Relaxed structures: In2GaAlS6

In In2GaAlS6, one Ga atom in 4 was replaced by Zn, Ge or Tl. All runs used one cell of 40 atoms, in which the atoms and the lattice relaxed.

In2GaAlS6 (C2/c), relaxed in r2SCAN:
{"group": "C2/c", "cell": {"a": 11.551, "b": 15.709, "c": 5.908, "beta": 120.5}, "sites": [["Al", "4e", 0, 0.3255, 0.75], ["Ga", "4e", 0, 0.32, 0.25], ["In", "8f", 0.1295, 0.0844, 0.0801], ["S", "8f", 0.1103, 0.4083, 0.6076], ["S", "8f", 0.1298, 0.0773, 0.6438], ["S", "8f", 0.1309, 0.2514, 0.1237]]}

In2GaAlS6 (C2/c), relaxed in HISS+SOC:
{"group": "C2/c", "cell": {"a": 11.548, "b": 15.546, "c": 5.971, "beta": 121.09}, "sites": [["Al", "4e", 0, 0.3245, 0.75], ["Ga", "4e", 0, 0.319, 0.25], ["In", "8f", 0.1309, 0.0838, 0.0747], ["S", "8f", 0.1097, 0.4061, 0.6074], ["S", "8f", 0.1288, 0.2501, 0.1228], ["S", "8f", 0.1292, 0.076, 0.6515]]}

Zn substituting for Ga in In2GaAlS6 (C2/c), 1 in 4, relaxed in r2SCAN:
{"group": "C2", "cell": {"a": 11.649, "b": 15.505, "c": 11.559, "beta": 118.54}, "sites": [["Al", "2a", 0, 0.046, 0], ["Al", "2b", 0, 0.5455, 0.5], ["Al", "4c", 0.2492, 0.7027, 0.247], ["Ga", "2b", 0, 0.1971, 0.5], ["Ga", "4c", 0.2487, 0.5517, 0.7517], ["In", "4c", 0.0812, 0.9596, 0.7129], ["In", "4c", 0.0924, 0.4646, 0.2199], ["In", "4c", 0.1637, 0.2928, 0.0279], ["In", "4c", 0.1644, 0.788, 0.5344], ["S", "4c", 0.0534, 0.7948, 0.682], ["S", "4c", 0.0605, 0.3, 0.1826], ["S", "4c", 0.0617, 0.1288, 0.6948], ["S", "4c", 0.0663, 0.6282, 0.201], ["S", "4c", 0.07, 0.4629, 0.6825], ["S", "4c", 0.0728, 0.9627, 0.1824], ["S", "4c", 0.1792, 0.2851, 0.5678], ["S", "4c", 0.1819, 0.7866, 0.068], ["S", "4c", 0.1849, 0.1215, 0.0545], ["S", "4c", 0.1871, 0.6195, 0.5564], ["S", "4c", 0.19, 0.9527, 0.5629], ["S", "4c", 0.2009, 0.4565, 0.0704], ["Zn", "2a", 0, 0.694, 0]]}

Zn substituting for Ga in In2GaAlS6 (C2/c), 1 in 4, relaxed in PBEsol:
{"group": "C2", "cell": {"a": 11.575, "b": 15.358, "c": 11.419, "beta": 118.76}, "sites": [["Al", "2a", 0, 0.0442, 0], ["Al", "2b", 0, 0.5434, 0.5], ["Al", "4c", 0.248, 0.7044, 0.2462], ["Ga", "2b", 0, 0.1981, 0.5], ["Ga", "4c", 0.2487, 0.5509, 0.7519], ["In", "4c", 0.0808, 0.9601, 0.7117], ["In", "4c", 0.0922, 0.4654, 0.2188], ["In", "4c", 0.1641, 0.2925, 0.0291], ["In", "4c", 0.1646, 0.7876, 0.5356], ["S", "4c", 0.0555, 0.7934, 0.685], ["S", "4c", 0.0612, 0.1306, 0.6984], ["S", "4c", 0.0627, 0.2987, 0.1855], ["S", "4c", 0.0638, 0.6299, 0.2039], ["S", "4c", 0.0709, 0.4591, 0.6844], ["S", "4c", 0.0738, 0.9588, 0.1841], ["S", "4c", 0.1788, 0.2888, 0.5665], ["S", "4c", 0.1793, 0.79, 0.0652], ["S", "4c", 0.1859, 0.1199, 0.0507], ["S", "4c", 0.1877, 0.9542, 0.5599], ["S", "4c", 0.1884, 0.6178, 0.5531], ["S", "4c", 0.1987, 0.4581, 0.0674], ["Zn", "2a", 0, 0.6939, 0]]}

Zn substituting for Ga in In2GaAlS6 (C2/c), 1 in 4, relaxed in HSE06:
{"group": "C2", "cell": {"a": 11.667, "b": 15.526, "c": 11.596, "beta": 117.56}, "sites": [["Al", "2a", 0, 0.0475, 0], ["Al", "2b", 0, 0.5474, 0.5], ["Al", "4c", 0.2495, 0.2008, 0.7521], ["Ga", "2b", 0, 0.195, 0.5], ["Ga", "4c", 0.2485, 0.5535, 0.7516], ["In", "4c", 0.0839, 0.9584, 0.7166], ["In", "4c", 0.0954, 0.4643, 0.2236], ["In", "4c", 0.161, 0.294, 0.0237], ["In", "4c", 0.1615, 0.7887, 0.5306], ["S", "4c", 0.0501, 0.7959, 0.6789], ["S", "4c", 0.0578, 0.3018, 0.1789], ["S", "4c", 0.0617, 0.127, 0.6937], ["S", "4c", 0.0682, 0.6268, 0.2014], ["S", "4c", 0.0699, 0.4655, 0.6813], ["S", "4c", 0.0731, 0.9653, 0.1816], ["S", "4c", 0.1788, 0.2824, 0.5684], ["S", "4c", 0.1831, 0.784, 0.07], ["S", "4c", 0.1839, 0.1229, 0.0554], ["S", "4c", 0.1863, 0.6211, 0.5572], ["S", "4c", 0.1932, 0.9512, 0.5664], ["S", "4c", 0.2046, 0.4554, 0.0733], ["Zn", "2a", 0, 0.692, 0]]}

Ge substituting for Ga in In2GaAlS6 (C2/c), 1 in 4, relaxed in r2SCAN:
{"group": "C2", "cell": {"a": 11.603, "b": 15.885, "c": 11.546, "beta": 119.54}, "sites": [["Al", "2a", 0, 0.0499, 0], ["Al", "2b", 0, 0.5515, 0.5], ["Al", "4c", 0.2496, 0.2014, 0.7473], ["Ga", "2b", 0, 0.1964, 0.5], ["Ga", "4c", 0.248, 0.0546, 0.2519], ["Ge", "2a", 0, 0.7006, 0], ["In", "4c", 0.0734, 0.4538, 0.2055], ["In", "4c", 0.0866, 0.96, 0.7125], ["In", "4c", 0.168, 0.7915, 0.5395], ["In", "4c", 0.1689, 0.2877, 0.0497], ["S", "4c", 0.0471, 0.2933, 0.1849], ["S", "4c", 0.0568, 0.7982, 0.687], ["S", "4c", 0.059, 0.6288, 0.1861], ["S", "4c", 0.0659, 0.1265, 0.694], ["S", "4c", 0.0685, 0.9678, 0.1816], ["S", "4c", 0.072, 0.4686, 0.6812], ["S", "4c", 0.1767, 0.7832, 0.0677], ["S", "4c", 0.1789, 0.2843, 0.5686], ["S", "4c", 0.1867, 0.6248, 0.5545], ["S", "4c", 0.1884, 0.1228, 0.0574], ["S", "4c", 0.1896, 0.4506, 0.062], ["S", "4c", 0.2009, 0.9527, 0.5694]]}

Ge substituting for Ga in In2GaAlS6 (C2/c), 1 in 4, relaxed in PBEsol:
{"group": "C2", "cell": {"a": 11.503, "b": 15.785, "c": 11.408, "beta": 119.57}, "sites": [["Al", "2a", 0, 0.0495, 0], ["Al", "2b", 0, 0.5513, 0.5], ["Al", "4c", 0.2491, 0.2016, 0.7472], ["Ga", "2b", 0, 0.1965, 0.5], ["Ga", "4c", 0.2481, 0.0545, 0.2519], ["Ge", "2a", 0, 0.701, 0], ["In", "4c", 0.0732, 0.4543, 0.2036], ["In", "4c", 0.0844, 0.9601, 0.7095], ["In", "4c", 0.1693, 0.7912, 0.5418], ["In", "4c", 0.1701, 0.2876, 0.0517], ["S", "4c", 0.0482, 0.2928, 0.1878], ["S", "4c", 0.0578, 0.6288, 0.1889], ["S", "4c", 0.0578, 0.7971, 0.6898], ["S", "4c", 0.0635, 0.127, 0.6967], ["S", "4c", 0.0696, 0.9652, 0.1824], ["S", "4c", 0.0724, 0.4662, 0.6818], ["S", "4c", 0.1769, 0.7858, 0.0674], ["S", "4c", 0.178, 0.2869, 0.5679], ["S", "4c", 0.1885, 0.6244, 0.5517], ["S", "4c", 0.1897, 0.4513, 0.0598], ["S", "4c", 0.1901, 0.1224, 0.0547], ["S", "4c", 0.1991, 0.9536, 0.566]]}

Ge substituting for Ga in In2GaAlS6 (C2/c), 1 in 4, relaxed in HSE06:
{"group": "C2", "cell": {"a": 11.613, "b": 15.927, "c": 11.582, "beta": 118.64}, "sites": [["Al", "2a", 0, 0.0517, 0], ["Al", "2b", 0, 0.5532, 0.5], ["Al", "4c", 0.2494, 0.6999, 0.2523], ["Ga", "2b", 0, 0.1946, 0.5], ["Ga", "4c", 0.2478, 0.0565, 0.2519], ["Ge", "2a", 0, 0.6989, 0], ["In", "4c", 0.0764, 0.4522, 0.2102], ["In", "4c", 0.0912, 0.9594, 0.7174], ["In", "4c", 0.1642, 0.7926, 0.5349], ["In", "4c", 0.1647, 0.2882, 0.0454], ["S", "4c", 0.0434, 0.294, 0.1818], ["S", "4c", 0.0534, 0.8001, 0.6834], ["S", "4c", 0.0589, 0.6276, 0.1846], ["S", "4c", 0.0676, 0.125, 0.6934], ["S", "4c", 0.0682, 0.9707, 0.1806], ["S", "4c", 0.0724, 0.4712, 0.6804], ["S", "4c", 0.1759, 0.7809, 0.0684], ["S", "4c", 0.1787, 0.2818, 0.5695], ["S", "4c", 0.1859, 0.6265, 0.5556], ["S", "4c", 0.1878, 0.1243, 0.0582], ["S", "4c", 0.1914, 0.4488, 0.0651], ["S", "4c", 0.2051, 0.9512, 0.573]]}

Tl substituting for Ga in In2GaAlS6 (C2/c), 1 in 4, relaxed in r2SCAN:
{"group": "C2", "cell": {"a": 11.677, "b": 15.714, "c": 11.587, "beta": 117.42}, "sites": [["Al", "2a", 0, 0.0519, 0], ["Al", "2b", 0, 0.5482, 0.5], ["Al", "4c", 0.24, 0.2015, 0.7424], ["Ga", "2b", 0, 0.1936, 0.5], ["Ga", "4c", 0.2493, 0.5554, 0.7517], ["In", "4c", 0.0831, 0.9579, 0.7137], ["In", "4c", 0.0963, 0.4577, 0.2276], ["In", "4c", 0.1601, 0.2941, 0.0293], ["In", "4c", 0.1606, 0.7884, 0.5314], ["S", "4c", 0.0501, 0.7966, 0.6816], ["S", "4c", 0.054, 0.2985, 0.1816], ["S", "4c", 0.0585, 0.1253, 0.6913], ["S", "4c", 0.0719, 0.9691, 0.1802], ["S", "4c", 0.0719, 0.467, 0.6817], ["S", "4c", 0.0816, 0.6241, 0.2212], ["S", "4c", 0.1741, 0.2833, 0.5626], ["S", "4c", 0.1855, 0.6223, 0.5571], ["S", "4c", 0.1858, 0.1255, 0.0562], ["S", "4c", 0.1924, 0.9498, 0.5619], ["S", "4c", 0.1948, 0.7884, 0.0829], ["S", "4c", 0.203, 0.4543, 0.0753], ["Tl", "2a", 0, 0.6878, 0]]}

Tl substituting for Ga in In2GaAlS6 (C2/c), 1 in 4, relaxed in PBEsol:
{"group": "C2", "cell": {"a": 11.586, "b": 15.634, "c": 11.427, "beta": 117.38}, "sites": [["Al", "2a", 0, 0.0516, 0], ["Al", "2b", 0, 0.5473, 0.5], ["Al", "4c", 0.2404, 0.2023, 0.7428], ["Ga", "2b", 0, 0.1935, 0.5], ["Ga", "4c", 0.2495, 0.5558, 0.7516], ["In", "4c", 0.0825, 0.958, 0.7121], ["In", "4c", 0.0973, 0.4579, 0.2282], ["In", "4c", 0.1601, 0.788, 0.5315], ["In", "4c", 0.1601, 0.2944, 0.03], ["S", "4c", 0.0522, 0.7955, 0.6847], ["S", "4c", 0.0553, 0.2977, 0.1846], ["S", "4c", 0.0575, 0.1259, 0.6946], ["S", "4c", 0.073, 0.9667, 0.1812], ["S", "4c", 0.0734, 0.4645, 0.6833], ["S", "4c", 0.0806, 0.6247, 0.2252], ["S", "4c", 0.1729, 0.2859, 0.5613], ["S", "4c", 0.1867, 0.6214, 0.5533], ["S", "4c", 0.1871, 0.1253, 0.0533], ["S", "4c", 0.1899, 0.9506, 0.5577], ["S", "4c", 0.1921, 0.7904, 0.0806], ["S", "4c", 0.202, 0.4556, 0.0735], ["Tl", "2a", 0, 0.6861, 0]]}

Tl substituting for Ga in In2GaAlS6 (C2/c), 1 in 4, relaxed in HSE06:
{"group": "C2", "cell": {"a": 11.712, "b": 15.698, "c": 11.657, "beta": 116.78}, "sites": [["Al", "2a", 0, 0.0533, 0], ["Al", "2b", 0, 0.5501, 0.5], ["Al", "4c", 0.2404, 0.1992, 0.7426], ["Ga", "2b", 0, 0.1921, 0.5], ["Ga", "4c", 0.2494, 0.5567, 0.7514], ["In", "4c", 0.0857, 0.9571, 0.7167], ["In", "4c", 0.0965, 0.4573, 0.228], ["In", "4c", 0.1585, 0.2943, 0.0275], ["In", "4c", 0.1594, 0.7891, 0.5296], ["S", "4c", 0.0463, 0.798, 0.6777], ["S", "4c", 0.0502, 0.2999, 0.1779], ["S", "4c", 0.0592, 0.1236, 0.6902], ["S", "4c", 0.0714, 0.9714, 0.1792], ["S", "4c", 0.0715, 0.4696, 0.6805], ["S", "4c", 0.0802, 0.6231, 0.2165], ["S", "4c", 0.1746, 0.2805, 0.5643], ["S", "4c", 0.185, 0.6239, 0.558], ["S", "4c", 0.1853, 0.1267, 0.0575], ["S", "4c", 0.1954, 0.786, 0.0842], ["S", "4c", 0.1971, 0.9484, 0.5668], ["S", "4c", 0.206, 0.4524, 0.0779], ["Tl", "2a", 0, 0.6899, 0]]}

Tl substituting for Ga in In2GaAlS6 (C2/c), 1 in 4, relaxed in HISS+SOC:
{"group": "C2", "cell": {"a": 11.644, "b": 15.541, "c": 11.596, "beta": 116.87}, "sites": [["Al", "2a", 0, 0.0524, 0], ["Al", "2b", 0, 0.5493, 0.5], ["Al", "4c", 0.2409, 0.2002, 0.743], ["Ga", "2b", 0, 0.1928, 0.5], ["Ga", "4c", 0.2495, 0.5561, 0.7512], ["In", "4c", 0.0859, 0.9574, 0.7174], ["In", "4c", 0.0958, 0.4574, 0.2281], ["In", "4c", 0.1587, 0.2939, 0.0272], ["In", "4c", 0.1597, 0.7891, 0.5291], ["S", "4c", 0.0465, 0.798, 0.6771], ["S", "4c", 0.0502, 0.2996, 0.1773], ["S", "4c", 0.0594, 0.1239, 0.6897], ["S", "4c", 0.0715, 0.9709, 0.1799], ["S", "4c", 0.0717, 0.4691, 0.6811], ["S", "4c", 0.0792, 0.6235, 0.215], ["S", "4c", 0.1746, 0.281, 0.5638], ["S", "4c", 0.1851, 0.6237, 0.5586], ["S", "4c", 0.1855, 0.1263, 0.0582], ["S", "4c", 0.1945, 0.7863, 0.0827], ["S", "4c", 0.1974, 0.9486, 0.5678], ["S", "4c", 0.2054, 0.4525, 0.0781], ["Tl", "2a", 0, 0.6902, 0]]}
